Trigonal Y2InHf2N5 from first principles

This crystal was derived from Sc2InHf2N5 (R-3m; itself made from HfN by substitution) by replacing Sc by Y.

Method
Structure relaxed by PBE in the program VASP. Also run on that structure: r2SCAN (VASP). Relaxed separately: the machine-learned potential SevenNet-l3i5.

Computing times, on virtual CPUs of a shared server
Method | k-points | One run
PBE (VASP) | 10×10×10 | 2.9 min on 4 CPUs
r2SCAN (VASP) | 10×10×10 | 6.3 min on 6 CPUs
SevenNet-l3i5 | n/a | 1 s on 1 CPU
One run is the wall time to compute the 10-atom cell from scratch, at fixed geometry with those k-points, plus any analysis of its bands, orbitals and charges, which differs between methods.

A machine-learned potential finds that this structure, once disturbed, distorts and gains at least 11 meV per atom.

Properties
Property | Method and value
Band gap (eV) | PBE gives 0.65, r2SCAN gives 0.89
Formation energy (eV/atom) | PBE gives −1.391, SevenNet-l3i5 gives −1.396
Volume per atom (Å³) | PBE gives 14.45, SevenNet-l3i5 gives 14.28
Harmonic-mean electron mass (m_e) | PBE gives 0.229
Harmonic-mean hole mass (m_e) | PBE gives 0.71

In PBE the gap is indirect; the valence edge is mainly N p; the conduction edge is mainly Y d and In p.

Stability
At 0 K, SevenNet-l3i5 finds it unstable against strain.

Structure
The crystal is trigonal (R-3m). Its primitive cell in POSCAR format:
Y2InHf2N5
1.0
-1.673 -2.8976 0
-1.673 2.8976 0
1.673 0.9659 -14.9067
N Y In Hf
5 2 1 2
Direct
0.5647 0.2824 0.8471
0.7945 0.8973 0.6918
0 0.5 0.5
0.2055 0.1027 0.3082
0.4353 0.7176 0.1529
0.3978 0.1989 0.5967
0.6022 0.8011 0.4033
0 0 0
0.191 0.5955 0.7865
0.809 0.4045 0.2135

Y has 6 N at 2.40 to 2.41 Å.